Monoclinic Ta2Pd4AgHg2 from first principles

Ta2Pd4AgHg2 was built from Ta2Pd4Au3 (C2/m) by replacing Au by Hg, then replacing 33.3% of the Hg by Ag in an ordered pattern.

Structure relaxed by PBEsol in the program VASP. Relaxed separately: the machine-learned potential PET-OMAD-S.

Computing times, on virtual CPUs of a shared Intel Xeon server
Method | k-points | One run
PBEsol (VASP) | 9×9×4 | not given
r2SCAN (Quantum ESPRESSO) | 9×9×4 | 10 min on 16 CPUs
mBEEF (VASP) | 9×9×4 | not given
PET-OMAD-S | n/a | under 1 s on 1 CPU
One run is the wall time to compute the 9-atom cell from scratch, at fixed geometry with those k-points, plus any analysis of its bands, orbitals and charges, which differs between methods.

The density of states is a broadened average over interpolated bands, and can be 20% or more from the value at the Fermi level itself.

The crystal is monoclinic (C2/m). Its primitive cell in JSON:
{"lattice_angstrom": [[4.4501, -1.9357, -0.0078], [4.4501, 1.9357, -0.0078], [-2.6151, 0.0, 8.5866]], "species": ["Pd", "Pd", "Pd", "Pd", "Ta", "Ta", "Ag", "Hg", "Hg"], "fractional": [[0.9989, 0.9989, 0.6913], [0.0011, 0.0011, 0.3087], [0.3341, 0.3341, 0.1051], [0.6659, 0.6659, 0.8949], [0.331, 0.331, 0.7931], [0.669, 0.669, 0.2069], [0.0, 0.0, 0.0], [0.3362, 0.3362, 0.438], [0.6638, 0.6638, 0.562]]}

Formation energy (eV/atom): PBEsol gives −0.130, PET-OMAD-S gives −0.167
Volume per atom (Å³): PBEsol gives 16.43, PET-OMAD-S gives 16.29
Bulk modulus (GPa): PET-OMAD-S gives 173
Density of states within 0.4 eV of E_F (states/eV per atom): PBEsol gives 0.59

It has no band gap in PBEsol, and the states at the Fermi level are mainly Ta d and Pd d.

At 0 K, PET-OMAD-S finds no imaginary vibration in a supercell of 72 atoms.